RuMoAg (P3m1)

This crystal was modelled from WMoAg (P3m1; itself made from Mo by substitution) by replacing W by Ru.

PBEsol: plane-wave DFT, gave the structure
PET-OMat-S: machine-learned potential, relaxed for itself

Computing times, on virtual CPUs of a shared Intel Xeon (Granite Rapids) server
Method | k-points | One run
PBEsol | 10×10×15 | 43 s on 1 CPU
r2SCAN | 10×10×15 | 2.1 min on 1 CPU
PET-OMat-S | n/a | under 1 s on 1 CPU
One run is the wall time to compute the 3-atom cell from scratch, at fixed geometry with those k-points, plus any analysis of its bands, orbitals and charges, which differs between methods.

PBEsol: This metal's shear constants change too much with the k-mesh or smearing to give. The plasma energy is the unscreened one, from the bands' slopes on the Fermi surface, which was sampled on a fine grid of its own, and not on the k-mesh. It is not the plasmon's energy, which is shifted by transitions between bands. Among metals that have been measured, Drude fits to optical data mostly come within 10% of such values for simple and noble metals. They are up to about 40% lower for transition metals and their compounds, and lower still for strongly correlated ones. The mean over directions is a root mean square. The product ρλ of resistivity and mean free path follows from the Fermi surface alone, which was sampled on a fine grid of its own, and not on the k-mesh. It assumes one mean free path λ for all electrons, and gives neither ρ nor λ by itself. The smaller it is, the less resistivity a thin film's or wire's surfaces add. As a guide to real films it is rough: among metals that have been measured, fits to resistivity against thickness match it for some, and are larger for most, at times tenfold. The mean over directions is a harmonic one.

The crystal is trigonal (P3m1). Its primitive cell in POSCAR format:
RuMoAg
1.0
4.3714 0 0
-2.1857 3.7857 0
0 0 2.7392
Mo Ag Ru
1 1 1
Direct
0.3333 0.6667 0.7484
0.6667 0.3333 0.3296
0 0 0.922

At 0 K, PBEsol finds an imaginary vibration in a supercell of 108 atoms, which may only come from too few k-points. In PBEsol it is unstable against its elements.

Method | Formation energy (eV/atom) | Volume per atom (Å³) | Drude plasma energy (mean over directions), in eV | Resistivity times mean free path, ρλ (mean over directions), in 10⁻¹⁶ Ω m²
PBEsol | 0.429 | 15.11 | 4.49 | 10.5
PET-OMat-S | 0.422 | 15.62 | n/a | n/a

It has no band gap in PBEsol, and the states at the Fermi level are mainly Ru d and Mo d.